Relaxed structures: CrNi8

In CrNi8, one Ni atom in 24 (next to 1 Cr and 11 Ni) was replaced by Al, Mn or Zn. All runs used one cell of 27 atoms, in which the atoms and the lattice relaxed.

CrNi8 (I4/mmm), spin-polarized, relaxed in PBEsol:
{"group": "I4/mmm", "cell": {"a": 7.348, "c": 3.46}, "sites": [["Cr", "2a", 0, 0, 0], ["Ni", "8h", 0.1638, 0.1638, 0.5], ["Ni", "8i", 0, 0.331, 0]]}

Mn substituting for Ni (next to 1 Cr and 11 Ni) in CrNi8 (I4/mmm), 1 in 24, spin-polarized, relaxed in PBEsol (doubtful):
{"group": "Imm2", "cell": {"a": 7.359, "b": 10.407, "c": 7.364}, "sites": [["Cr", "2a", 0, 0, 0.9985], ["Cr", "4d", 0, 0.3334, 0.9999], ["Mn", "2a", 0, 0, 0.6675], ["Ni", "2a", 0, 0, 0.3329], ["Ni", "4c", 0.1641, 0.5, 0.8366], ["Ni", "4c", 0.1642, 0.5, 0.1647], ["Ni", "4c", 0.1691, 0.5, 0.5], ["Ni", "4d", 0, 0.3332, 0.3311], ["Ni", "4d", 0, 0.3337, 0.6692], ["Ni", "8e", 0.164, 0.1669, 0.164], ["Ni", "8e", 0.1647, 0.167, 0.8355], ["Ni", "8e", 0.1687, 0.167, 0.5001]]}

Mn substituting for Ni (next to 1 Cr and 11 Ni) in CrNi8 (I4/mmm), 1 in 24, spin-polarized, relaxed in r2SCAN (doubtful):
{"group": "Imm2", "cell": {"a": 7.476, "b": 10.461, "c": 7.485}, "sites": [["Cr", "2a", 0, 0, 0.0084], ["Cr", "4d", 0, 0.3328, 0.0004], ["Mn", "2a", 0, 0, 0.6587], ["Ni", "2a", 0, 0, 0.3344], ["Ni", "4c", 0.1655, 0.5, 0.1665], ["Ni", "4c", 0.1659, 0.5, 0.5], ["Ni", "4c", 0.1685, 0.5, 0.8334], ["Ni", "4d", 0, 0.3323, 0.666], ["Ni", "4d", 0, 0.3347, 0.3348], ["Ni", "8e", 0.1666, 0.1691, 0.4982], ["Ni", "8e", 0.1671, 0.1655, 0.8326], ["Ni", "8e", 0.168, 0.1676, 0.1683]]}

Zn substituting for Ni (next to 1 Cr and 11 Ni) in CrNi8 (I4/mmm), 1 in 24, spin-polarized, relaxed in PBEsol:
{"group": "Imm2", "cell": {"a": 7.37, "b": 10.382, "c": 7.383}, "sites": [["Cr", "2a", 0, 0, 0.011], ["Cr", "4d", 0, 0.3332, 0.9995], ["Ni", "2a", 0, 0, 0.3278], ["Ni", "4c", 0.1615, 0.5, 0.1631], ["Ni", "4c", 0.164, 0.5, 0.8366], ["Ni", "4c", 0.1691, 0.5, 0.5012], ["Ni", "4d", 0, 0.3323, 0.6703], ["Ni", "4d", 0, 0.3341, 0.3313], ["Ni", "8e", 0.1641, 0.1679, 0.1643], ["Ni", "8e", 0.1643, 0.1646, 0.8373], ["Ni", "8e", 0.1704, 0.1689, 0.4979], ["Zn", "2a", 0, 0, 0.6596]]}

Zn substituting for Ni (next to 1 Cr and 11 Ni) in CrNi8 (I4/mmm), 1 in 24, spin-polarized, relaxed in r2SCAN (doubtful):
{"group": "Imm2", "cell": {"a": 7.472, "b": 10.482, "c": 7.469}, "sites": [["Cr", "2a", 0, 0, 0.0049], ["Cr", "4d", 0, 0.3327, 0.9999], ["Ni", "2a", 0, 0, 0.3343], ["Ni", "4c", 0.1646, 0.5, 0.1678], ["Ni", "4c", 0.1653, 0.5, 0.4998], ["Ni", "4c", 0.1683, 0.5, 0.8332], ["Ni", "4d", 0, 0.3329, 0.6653], ["Ni", "4d", 0, 0.3339, 0.3346], ["Ni", "8e", 0.1666, 0.1692, 0.4979], ["Ni", "8e", 0.1675, 0.167, 0.1687], ["Ni", "8e", 0.1684, 0.1669, 0.833], ["Zn", "2a", 0, 0, 0.6614]]}
